Relaxed structures: NaSr3Sb2H

Films of NaSr3Sb2H with (100) faces were cut to different thicknesses. Each has the bulk's composition, and bare surfaces. Indices refer to the conventional cell of the ordered crystal (Immm). On the tetragonal axes of the simpler crystal in which Na and Sr aren't told apart, (100) is of the type {100}. The in-plane lattice was held at the bulk's, and all atoms relaxed.

The (100) surface of NaSr3Sb2H (Immm), 4.7 Å film, relaxed in r2SCAN:
14
Lattice="17.6395 0 0 0 4.9469 0 0 0 15.3529" pbc="T T F"
H 0 0 4.237
Sr 0 2.473 4.958
Sr 3.919 0 6.203
Sr 13.72 0 6.203
Sb 2.244 2.473 7.241
Sb 15.396 2.473 7.241
Na 8.82 2.473 7.529
Na 0 0 7.824
Sb 6.576 0 8.112
Sb 11.064 0 8.112
Sr 4.9 2.473 9.15
Sr 12.739 2.473 9.15
Sr 8.82 0 10.395
H 8.82 2.473 11.116

The (100) surface of NaSr3Sb2H (Immm), 4.7 Å film, relaxed in PBEsol:
14
Lattice="17.4236 0 0 0 4.8957 0 0 0 15.3529" pbc="T T F"
H 0 0 4.458
Sr 0 2.448 5.151
Sr 3.766 0 6.237
Sr 13.658 0 6.237
Sb 2.198 2.448 7.416
Na 8.712 2.448 7.351
Sb 15.226 2.448 7.416
Sb 6.514 0 7.937
Sb 10.91 0 7.937
Na 0 0 8.002
Sr 4.946 2.448 9.116
Sr 12.478 2.448 9.116
Sr 8.712 0 10.202
H 8.712 2.448 10.895

The (100) surface of NaSr3Sb2H (Immm), 7.1 Å film, relaxed in r2SCAN:
21
Lattice="17.6395 0 0 0 4.9469 0 0 0 17.7058" pbc="T T F"
Na 8.82 2.473 5.883
H 0 0 6.533
Sb 6.453 0 6.531
Sb 11.186 0 6.531
Sr 0 2.473 6.459
Sr 3.345 0 6.739
Sr 14.294 0 6.739
Na 0 0 8.853
Sr 8.82 0 8.853
Sb 2.347 2.473 8.853
Sr 6.073 2.473 8.853
H 8.82 2.473 8.853
Sr 11.567 2.473 8.853
Sb 15.293 2.473 8.853
Sr 3.345 0 10.967
Sr 14.294 0 10.967
H 0 0 11.173
Sb 6.453 0 11.175
Sb 11.186 0 11.175
Sr 0 2.473 11.247
Na 8.82 2.473 11.823

The (100) surface of NaSr3Sb2H (Immm), 7.1 Å film, relaxed in PBEsol:
21
Lattice="17.4236 0 0 0 4.8957 0 0 0 17.7058" pbc="T T F"
Na 8.712 2.448 5.963
Sr 0 2.448 6.449
H 0 0 6.564
Sb 6.361 0 6.575
Sb 11.063 0 6.575
Sr 3.251 0 6.772
Sr 14.173 0 6.772
Na 0 0 8.853
Sr 8.712 0 8.853
Sb 2.308 2.448 8.853
Sr 5.963 2.448 8.853
H 8.712 2.448 8.853
Sr 11.461 2.448 8.853
Sb 15.116 2.448 8.853
Sr 3.251 0 10.934
Sr 14.173 0 10.934
H 0 0 11.142
Sb 6.361 0 11.131
Sb 11.063 0 11.131
Sr 0 2.448 11.257
Na 8.712 2.448 11.743

The (100) surface of NaSr3Sb2H (Immm), 9.4 Å film, relaxed in r2SCAN:
28
Lattice="17.6395 0 0 0 4.9469 0 0 0 20.0587" pbc="T T F"
H 0 0 5.779
Na 8.82 2.473 6.146
Sr 0 2.473 6.209
Sr 3.467 0 6.609
Sr 14.172 0 6.609
Sb 6.531 0 6.845
Sb 11.108 0 6.845
Sb 2.345 2.473 8.427
Sb 15.295 2.473 8.427
Na 0 0 8.566
Sr 5.876 2.473 8.929
Sr 11.764 2.473 8.929
Sr 8.82 0 9.041
H 8.82 2.473 9.298
H 0 0 10.76
Sr 0 2.473 11.018
Sr 2.944 0 11.13
Sr 14.695 0 11.13
Na 8.82 2.473 11.492
Sb 6.475 0 11.632
Sb 11.164 0 11.632
Sb 2.289 2.473 13.214
Sb 15.351 2.473 13.214
Sr 5.352 2.473 13.45
Sr 12.287 2.473 13.45
Sr 8.82 0 13.85
Na 0 0 13.912
H 8.82 2.473 14.28

The (100) surface of NaSr3Sb2H (Immm), 9.4 Å film, relaxed in PBEsol:
28
Lattice="17.4236 0 0 0 4.8957 0 0 0 20.0587" pbc="T T F"
H 0 0 5.922
Na 8.712 2.448 6.195
Sr 0 2.448 6.276
Sr 3.388 0 6.658
Sr 14.036 0 6.658
Sb 6.438 0 6.861
Sb 10.986 0 6.861
Sb 2.318 2.448 8.495
Sb 15.106 2.448 8.495
Na 0 0 8.598
Sr 8.712 0 9.031
Sr 5.801 2.448 8.952
Sr 11.622 2.448 8.952
H 8.712 2.448 9.259
H 0 0 10.8
Sr 0 2.448 11.027
Sr 2.91 0 11.107
Sr 14.513 0 11.107
Na 8.712 2.448 11.46
Sb 6.394 0 11.564
Sb 11.03 0 11.564
Sb 2.274 2.448 13.198
Sb 15.15 2.448 13.198
Sr 5.324 2.448 13.4
Sr 12.099 2.448 13.4
Sr 8.712 0 13.783
Na 0 0 13.863
H 8.712 2.448 14.136
